Orthorhombic Au2NiIn from first principles

Au2NiIn was built from Au2AgIn (Pmm2; itself made from Ag by substitution) by replacing Ag by Ni.

PBEsol: plane-wave DFT (Quantum ESPRESSO), gave the structure
PET-OMat-S: machine-learned potential, relaxed for itself
rev-vdW-DF2: plane-wave DFT (VASP), relaxed for itself

Computing times, on virtual CPUs of a shared server
Method | k-points | One run
PBEsol (Quantum ESPRESSO) | 11×8×7 | 3 min on 2 CPUs
rev-vdW-DF2 (VASP) | 11×8×7 | not given
revTPSS (VASP) | 11×8×7 | not given
PET-OMat-S | n/a | under 1 s on 1 CPU
One run is the wall time to compute the 4-atom cell from scratch, at fixed geometry with those k-points, plus any analysis of its bands, orbitals and charges, which differs between methods.

The cell's proportions changed by 50% as it relaxed. The relaxed crystal lies within 0.1 Å of the higher symmetry P4/mmm. In a test of crystals so near a higher symmetry, about one in twenty had stopped over 1 meV per atom short of its minimum. The density of states is a broadened average over interpolated bands, and can be 20% or more from the value at the Fermi level itself. The properties listed below are for a state with no moment on Ni. The Fermi velocity is from interpolated bands, which at times puts it 10 to 20% too low.

Orthorhombic, Pmmm (No. 47), with a = 3.988 Å, b = 4.010 Å, c = 4.012 Å
Ni 1b (1/2, 0, 0)
In 1c (0, 0, 1/2)
Au 1h (1/2, 1/2, 1/2), 1e (0, 1/2, 0)

Property | Method and value
Formation energy (eV/atom) | PBEsol gives −0.093, PET-OMat-S gives −0.089, rev-vdW-DF2 gives −0.075
Volume per atom (Å³) | PBEsol gives 16.04, PET-OMat-S gives 16.88, rev-vdW-DF2 gives 16.58
Bulk modulus (GPa) | PET-OMat-S gives 126
Density of states at E_F (states/eV per atom) | PBEsol gives 0.58, rev-vdW-DF2 gives 0.59
Shear modulus (GPa) | PET-OMat-S gives 29
Debye temperature from elasticity (K) | PET-OMat-S gives 188
Highest phonon at Γ (cm⁻¹) | PET-OMat-S gives 163
Mean Fermi velocity (10⁵ m/s) | PBEsol gives 5.0, rev-vdW-DF2 gives 4.9

It has no band gap in PBEsol.

At 0 K, PBEsol in the program VASP finds no imaginary vibration at the zone centre.